Relaxed structures: VCr2Mn3

One point defect at a time was put into VCr2Mn3: Mn-on-V antisite; Mn vacancy (next to 4 Cr and 4 V). The perfect cell has 24 atoms. Its lattice was held, and the atoms relaxed.

VCr2Mn3 (P4/mmm), relaxed in SG4 (VASP):
{"group": "P4/mmm", "cell": {"a": 2.803, "c": 8.411}, "sites": [["Cr", "2g", 0, 0, 0.3347], ["Mn", "1d", 0.5, 0.5, 0.5], ["Mn", "2h", 0.5, 0.5, 0.1699], ["V", "1a", 0, 0, 0]]}

A neutral Mn-on-V antisite in VCr2Mn3 (P4/mmm), 24-atom cell, spin-polarized, relaxed in PBEsol (our DFT code):
{"group": "I4/mmm", "cell": {"a": 5.599, "c": 16.803}, "sites": [["Cr", "4e", 0, 0, 0.1637], ["Cr", "4e", 0, 0, 0.3313], ["Cr", "8g", 0, 0.5, 0.1672], ["Mn", "2a", 0, 0, 0], ["Mn", "8f", 0.25, 0.25, 0.25], ["Mn", "16m", 0.2475, 0.2475, 0.4143], ["V", "2b", 0, 0, 0.5], ["V", "4c", 0, 0.5, 0]]}

A neutral Mn vacancy (next to 4 Cr and 4 V) in VCr2Mn3 (P4/mmm), 24-atom cell, relaxed in r2SCAN (our DFT code):
{"group": "I4mm", "cell": {"a": 5.628, "c": 16.879}, "sites": [["Cr", "8c", 0.2459, 0.2459, 0.4164], ["Cr", "8c", 0.2498, 0.2498, 0.5838], ["Mn", "2a", 0, 0, 0.1605], ["Mn", "2a", 0, 0, 0.4985], ["Mn", "2a", 0, 0, 0.6657], ["Mn", "2a", 0, 0, 0.8334], ["Mn", "2a", 0, 0, 0.9933], ["Mn", "4b", 0, 0.5, 0.1649], ["Mn", "4b", 0, 0.5, 0.3354], ["Mn", "4b", 0, 0.5, 0.4996], ["V", "8c", 0.2452, 0.2452, 0.2533]]}

A neutral Mn vacancy (next to 4 Cr and 4 V) in VCr2Mn3 (P4/mmm), 24-atom cell, relaxed in PBEsol (our DFT code):
{"group": "I4mm", "cell": {"a": 5.599, "c": 16.803}, "sites": [["Cr", "8c", 0.2449, 0.2449, 0.4163], ["Cr", "8c", 0.25, 0.25, 0.0839], ["Mn", "2a", 0, 0, 0.1605], ["Mn", "2a", 0, 0, 0.4994], ["Mn", "2a", 0, 0, 0.6667], ["Mn", "2a", 0, 0, 0.833], ["Mn", "2a", 0, 0, 0.9918], ["Mn", "4b", 0, 0.5, 0.1653], ["Mn", "4b", 0, 0.5, 0.3351], ["Mn", "4b", 0, 0.5, 0.4993], ["V", "8c", 0.2449, 0.2449, 0.2533]]}

A neutral Mn vacancy (next to 4 Cr and 4 V) in VCr2Mn3 (P4/mmm), 24-atom cell, relaxed in SG4 (VASP):
{"group": "I4mm", "cell": {"a": 5.606, "c": 16.823}, "sites": [["Cr", "8c", 0.2446, 0.2446, 0.4162], ["Cr", "8c", 0.2499, 0.2499, 0.5838], ["Mn", "2a", 0, 0, 0.1604], ["Mn", "2a", 0, 0, 0.4997], ["Mn", "2a", 0, 0, 0.6667], ["Mn", "2a", 0, 0, 0.8334], ["Mn", "2a", 0, 0, 0.9923], ["Mn", "4b", 0, 0.5, 0.1653], ["Mn", "4b", 0, 0.5, 0.3352], ["Mn", "4b", 0, 0.5, 0.4995], ["V", "8c", 0.2447, 0.2447, 0.2533]]}
